Tetragonal BaCuAs from first principles

BaCuAs was modelled from CaCuAs (I41md) by replacing Ca by Ba.

Method
Structure relaxed by r2SCAN in the program VASP. Also run on that structure: the hybrid HSE06 (VASP). Relaxed separately: PBEsol (VASP) and the machine-learned potential MACE-MPA-0.

Computing times, on virtual CPUs of a shared AMD EPYC server
Method | k-points | One run
r2SCAN (VASP) | 9×9×9 | not given
r2SCAN (GPAW) | 9×9×9 | 19 min on 8 CPUs
PBEsol (VASP) | 9×9×9 | not given
r2SCAN-L (VASP) | 9×9×9 | not given
HSE06 (VASP) | 5×5×5 | not given
MACE-MPA-0 | n/a | under 1 s on 1 CPU
One run is the wall time to compute the 6-atom cell from scratch, at fixed geometry with those k-points, plus any analysis of its bands, orbitals and charges, which differs between methods.

Structure
data_BaCuAs
_symmetry_space_group_name_H-M 'I41md'
_symmetry_Int_Tables_number 109
_cell_length_a 4.464
_cell_length_b 4.464
_cell_length_c 14.995
_cell_angle_alpha 90
_cell_angle_beta 90
_cell_angle_gamma 90
loop_
_atom_site_label
_atom_site_fract_x
_atom_site_fract_y
_atom_site_fract_z
Ba1 0 0 0.7486
Cu1 0 0 0.334
As1 0 0 0.1667

Properties
Property | Method and value
Band gap (eV) | r2SCAN gives 0.23, HSE06 gives 0.70, PBEsol gives 0.07
Formation energy (eV/atom) | r2SCAN gives −0.872, PBEsol gives −0.741, MACE-MPA-0 gives −0.725
Volume per atom (Å³) | r2SCAN gives 24.90, PBEsol gives 23.94, MACE-MPA-0 gives 25.70
Bulk modulus (GPa) | MACE-MPA-0 gives 45

The r2SCAN gap is so narrow that the bands may be crossed or inverted.

Experiment
A sample of this composition has been made, with a cell that fits P63/mmc (Mewis, 1979).

Stability
At 0 K, MACE-MPA-0 finds no imaginary vibration in a supercell of 48 atoms.